Crystal record: HgSSe4 (Pmn21)

HgSSe4 was modelled from CdSO4 (Pmn21) by replacing O by Se, then replacing Cd by Hg.

The geometry is from rev-vdW-DF2 (VASP, 450 eV cutoff) under symmetry constraints.

Computing times, on virtual CPUs of a shared server
Method | k-points | One run
rev-vdW-DF2 (VASP) | 4×4×4 | 2.4 min on 4 CPUs
One run is the wall time to compute the 12-atom cell from scratch, at fixed geometry with those k-points, plus any analysis of its bands, orbitals and charges, which differs between methods.

A machine-learned potential finds that this structure, once disturbed, distorts and gains at least 72 meV per atom. The formation energy's elemental references include the S8 molecule.

The crystal is orthorhombic (Pmn21). Its primitive cell in extended XYZ format, in Å:
12
Lattice="7.7092 0 0 0 0 -7.085 0 7.0633 0" pbc="T T T"
Se 5.596 3.677 -4.76
Se 5.968 0.146 -2.325
Se 1.741 0.146 -2.325
Se 2.114 3.677 -4.76
Se 0 5.555 -2.678
Se 3.855 2.023 -4.407
Se 0 0.222 -6.07
Se 3.855 3.753 -1.015
S 3.855 1.835 -1.982
S 0 5.366 -5.103
Hg 3.855 5.486 -3.172
Hg 0 1.954 -3.913

Hg has 5 Se at 2.77 to 2.97 Å.

Property | rev-vdW-DF2
Formation energy (eV/atom) | 0.160
Volume per atom (Å³) | 32.15

It has no band gap in rev-vdW-DF2.

In rev-vdW-DF2 it is unstable against its elements.